Relaxed structures: Te

A uniaxial stress strained pure Te along [0001]. Positive strain is tensile. The atoms and the rest of the lattice relaxed, so that the only stress is the imposed one.

Te (P3221), relaxed in PBE (our DFT code):
{"group": "P3_221", "cell": {"a": 4.518, "c": 5.957}, "sites": [["Te", "3a", 0, 0.7318, "1/3"]]}

Te (P3221), relaxed in PBE+rVV10L (VASP):
{"group": "P3_221", "cell": {"a": 4.396, "c": 5.99}, "sites": [["Te", "3a", 0, 0.7208, "1/3"]]}

Te (P3221), relaxed in rev-vdW-DF2 (CP2K):
{"group": "P3_221", "cell": {"a": 4.455, "c": 6.029}, "sites": [["Te", "3a", 0, 0.7177, "1/3"]]}

Te (P3221), +1.2% uniaxial strain along [0001], relaxed in PBE (our DFT code):
{"group": "P3_221", "cell": {"a": 4.484, "c": 6.042}, "sites": [["Te", "3a", 0, 0.7321, "1/3"]]}

Te (P3221), +1.2% uniaxial strain along [0001], relaxed in r2SCAN (VASP):
{"group": "P3_221", "cell": {"a": 4.566, "c": 5.985}, "sites": [["Te", "3a", 0, 0.7443, "1/3"]]}

Te (P3221), +1.2% uniaxial strain along [0001], relaxed in rev-vdW-DF2 (CP2K):
{"group": "P3_221", "cell": {"a": 4.43, "c": 6.101}, "sites": [["Te", "3a", 0, 0.7181, "1/3"]]}

Te (P3221), +2.4% uniaxial strain along [0001], relaxed in PBE (our DFT code):
{"group": "P3_221", "cell": {"a": 4.456, "c": 6.114}, "sites": [["Te", "3a", 0, 0.7325, "1/3"]]}

Te (P3221), +2.4% uniaxial strain along [0001], relaxed in r2SCAN (VASP):
{"group": "P3_221", "cell": {"a": 4.534, "c": 6.056}, "sites": [["Te", "3a", 0, 0.7444, "1/3"]]}

Te (P3221), +2.4% uniaxial strain along [0001], relaxed in rev-vdW-DF2 (CP2K):
{"group": "P3_221", "cell": {"a": 4.406, "c": 6.173}, "sites": [["Te", "3a", 0, 0.7187, "1/3"]]}

Te (P3221), +3.6% uniaxial strain along [0001], relaxed in PBE (our DFT code):
{"group": "P3_221", "cell": {"a": 4.43, "c": 6.186}, "sites": [["Te", "3a", 0, 0.733, "1/3"]]}

Te (P3221), +3.6% uniaxial strain along [0001], relaxed in PBE+rVV10L (VASP):
{"group": "P3_221", "cell": {"a": 4.321, "c": 6.206}, "sites": [["Te", "3a", 0, 0.7228, "1/3"]]}

Te (P3221), +3.6% uniaxial strain along [0001], relaxed in r2SCAN (VASP):
{"group": "P3_221", "cell": {"a": 4.503, "c": 6.127}, "sites": [["Te", "3a", 0, 0.7446, "1/3"]]}

Te (P3221), +3.6% uniaxial strain along [0001], relaxed in rev-vdW-DF2 (CP2K):
{"group": "P3_221", "cell": {"a": 4.383, "c": 6.246}, "sites": [["Te", "3a", 0, 0.7194, "1/3"]]}

Te (P3221), +3.6% uniaxial strain along [0001], other dimensions held, relaxed in PBE (our DFT code):
{"group": "P3_221", "cell": {"a": 4.513, "c": 6.186}, "sites": [["Te", "3a", 0, 0.7399, "1/3"]]}

Te (P3221), +3.6% uniaxial strain along [0001], other dimensions held, relaxed in r2SCAN (VASP):
{"group": "P3_221", "cell": {"a": 4.602, "c": 6.127}, "sites": [["Te", "3a", 0, 0.752, "1/3"]]}

Te (P3221), +3.6% uniaxial strain along [0001], other dimensions held, relaxed in rev-vdW-DF2 (CP2K):
{"group": "P3_221", "cell": {"a": 4.456, "c": 6.246}, "sites": [["Te", "3a", 0, 0.7254, "1/3"]]}
